Relaxed structures: VO2

Superlattices of VO2 and HfO2 were built with (001) interfaces. Each has n planes of V and then n of Hf, and n was varied. Each stands free: its atoms and lattice relaxed, so the two kinds of layer share one in-plane lattice. The two pure crystals are given unstrained, in the same structure.

HfVO4 (Cmmm), 1 + 1 superlattice, spin-polarized, relaxed in r2SCAN (VASP):
{"group": "Cmmm", "cell": {"a": 6.486, "b": 6.595, "c": 3.12}, "sites": [["Hf", "2b", 0, 0.5, 0], ["O", "4h", 0.2082, 0.5, 0.5], ["O", "4i", 0, 0.1866, 0], ["V", "2d", 0, 0, 0.5]]}

HfVO4 (Cmmm), 1 + 1 superlattice, spin-polarized, relaxed in PBEsol (VASP):
{"group": "Cmmm", "cell": {"a": 6.527, "b": 6.59, "c": 3.08}, "sites": [["Hf", "2b", 0, 0.5, 0], ["O", "4h", 0.2072, 0.5, 0.5], ["O", "4i", 0, 0.1841, 0], ["V", "2d", 0, 0, 0.5]]}

HfVO4 (P-421m), 2 + 2 superlattice, spin-polarized, relaxed in r2SCAN (VASP):
{"group": "P-42_1m", "cell": {"a": 4.665, "c": 6.098}, "sites": [["Hf", "2c", 0, 0.5, 0.8715], ["O", "4e", 0.1908, 0.6908, 0.1381], ["O", "4e", 0.2036, 0.7036, 0.6064], ["V", "2c", 0, 0.5, 0.3841]]}

HfVO4 (P-421m), 2 + 2 superlattice, spin-polarized, relaxed in PBEsol (VASP):
{"group": "P-42_1m", "cell": {"a": 4.663, "c": 6.064}, "sites": [["Hf", "2c", 0, 0.5, 0.8726], ["O", "4e", 0.1909, 0.6909, 0.1398], ["O", "4e", 0.2029, 0.7029, 0.6059], ["V", "2c", 0, 0.5, 0.3859]]}
